Relaxed structures: SnO2

Shear strain was applied to SnO2 between [100] and [001]. The strain is the decrease of the right angle between them, in hundredths of a radian. Only the atoms relaxed in the strained cells.

SnO2 (P42/mnm), +1.2% shear strain between [100] and [001], relaxed in PBEsol (VASP):
{"group": "P2_1/c", "cell": {"a": 3.217, "b": 4.773, "c": 5.724, "beta": 123.5}, "sites": [["O", "4e", 0.3077, 0.6937, 0.3062], ["Sn", "2a", 0, 0, 0]]}

SnO2 (P42/mnm), +2.4% shear strain between [100] and [001], relaxed in PBEsol (VASP):
{"group": "P2_1/c", "cell": {"a": 3.217, "b": 4.773, "c": 5.692, "beta": 123.03}, "sites": [["O", "4e", 0.309, 0.6934, 0.3059], ["Sn", "2a", 0, 0, 0]]}

SnO2 (P42/mnm), +3.6% shear strain between [100] and [001], relaxed in PBEsol (VASP):
{"group": "P2_1/c", "cell": {"a": 3.217, "b": 4.773, "c": 5.66, "beta": 122.55}, "sites": [["O", "4e", 0.3102, 0.6931, 0.3055], ["Sn", "2a", 0, 0, 0]]}
